Crystal record: Pb5HgSeTe5 (P3m1)

Pb5HgSeTe5 was built from Pb5ZnSeTe5 (P3m1; itself made from PbTe by substitution) by replacing Zn by Hg.

The geometry is from HSE06 (VASP, 450 eV cutoff) under symmetry constraints. Values from r2SCAN (VASP) and the machine-learned potential PET-OMAD-S follow a separate relaxation.

Computing times, on virtual CPUs of a shared Intel Xeon server
Method | k-points | One run
HSE06 (VASP) | 4×4×1 | not given
r2SCAN (VASP) | 7×7×1 | not given
TASK (GPAW) | 7×7×1 | 9.6 min on 4 CPUs
LAK (VASP) | 7×7×1 | not given
TPSSh (VASP) | 4×4×1 | not given
PET-OMAD-S | n/a | under 1 s on 1 CPU
One run is the wall time to compute the 12-atom cell from scratch, at fixed geometry with those k-points, plus any analysis of its bands, orbitals and charges, which differs between methods. Semilocal runs correct the energies, forces and stresses of HSE06 (VASP) for a coarse k-mesh, and a single run's time leaves them out.

A machine-learned potential finds that this structure, once disturbed, distorts and gains at least 30 meV per atom. Spin-orbit coupling is left out of the properties listed below, though the crystal holds Hg, Pb and Te. The HSE06 k-mesh is coarse, which can put its gap about 0.05 eV off.

The crystal is trigonal (P3m1). Its primitive cell in POSCAR format:
Pb5HgSeTe5
1.0
4.5299 0 0
-2.265 3.923 0
0 0 22.3595
Hg Se Te Pb
1 1 5 5
Direct
0 0 0.7463
0.6667 0.3333 0.8308
0 0 0.993
0.3333 0.6667 0.167
0.6667 0.3333 0.3407
0 0 0.5146
0.3333 0.6667 0.689
0.6667 0.3333 0.0699
0 0 0.2439
0.3333 0.6667 0.4178
0.6667 0.3333 0.5916
0.3333 0.6667 0.8955

Hg has 3 Se at 3.23 and 3 Te at 2.91 Å.

Band gap (eV): HSE06 gives 1.05, r2SCAN gives 0.76
Formation energy (eV/atom): HSE06 gives −0.400, r2SCAN gives −0.434, PET-OMAD-S gives −0.323
Volume per atom (Å³): HSE06 gives 33.11, r2SCAN gives 33.29, PET-OMAD-S gives 31.48
Harmonic-mean electron mass (m_e): HSE06 gives 0.167
Harmonic-mean hole mass (m_e): HSE06 gives 1.56, r2SCAN gives 1.26

In HSE06 the gap is indirect. PBEsol in the program VASP disagrees on the harmonic-mean hole mass, giving 0.42 m_e. The tight-binding model GFN1-xTB disagrees on the volume per atom, giving 28.91 Å³.

At 0 K, PET-OMAD-S finds it unstable against strain.